Computed properties of CsSnBiI5Br (Cc)

This crystal was derived from CsSnSbBr6 (P312) by replacing Sb by Bi, then rearranging the Sn and Bi atoms into a pattern of space group P-31c, then replacing 83.3% of the Br by I in an ordered pattern.

How was it computed?
The geometry is from PBEsol (GPAW, 550 eV cutoff) under symmetry constraints. Single-point runs followed with the hybrid HSE06 (VASP).

Computing times, on virtual CPUs of a shared AMD EPYC server
Method | k-points | One run
PBEsol (GPAW) | 3×3×1 | 4.9 min on 6 CPUs
r2SCAN (VASP) | 3×3×1 | not given
HSE06 (VASP) | 2×2×1 | not given
One run is the wall time to compute the 18-atom cell from scratch, at fixed geometry with those k-points, plus any analysis of its bands, orbitals and charges, which differs between methods.

An atom moved by 1.7 Å as the cell relaxed, so its bonds may not be those that it was built with. Spin-orbit coupling is left out of the properties listed below, though the crystal holds Bi and I. The formation energy's elemental references include the Br2 molecule and the I2 molecule.

Where are the atoms?
data_CsSnBiI5Br
_symmetry_space_group_name_H-M 'Cc'
_symmetry_Int_Tables_number 9
_cell_length_a 7.885
_cell_length_b 13.894
_cell_length_c 14.094
_cell_angle_alpha 90
_cell_angle_beta 94.88
_cell_angle_gamma 90
loop_
_atom_site_label
_atom_site_fract_x
_atom_site_fract_y
_atom_site_fract_z
I1 0.2865 0.0303 0.1443
I2 0.3144 0.6617 0.1465
I3 0.3599 0.3635 0.1469
I4 0.2522 0.2097 0.8984
Br1 0.2395 0.2455 0.3788
I5 0.0619 0.516 0.3988
Sn1 0.0024 0.351 0.2519
Bi1 0.0009 0.6855 0.2531
Cs1 0.0278 0.0255 0.3812

What does the calculation predict?
Property | PBEsol | HSE06
Band gap (eV) | 1.98 | 2.72
Formation energy (eV/atom) | −0.970 | n/a
Volume per atom (Å³) | 42.73 | n/a

In PBEsol the gap is indirect; the valence edge is mainly I p. The machine-learned potential PET-OMAD-S+D3(BJ) disagrees on the volume per atom, giving 38.22 Å³.

What is known of its stability?
At 0 K, the machine-learned potential PET-OMAD-S+D3(BJ) finds no imaginary vibration in a supercell of 72 atoms.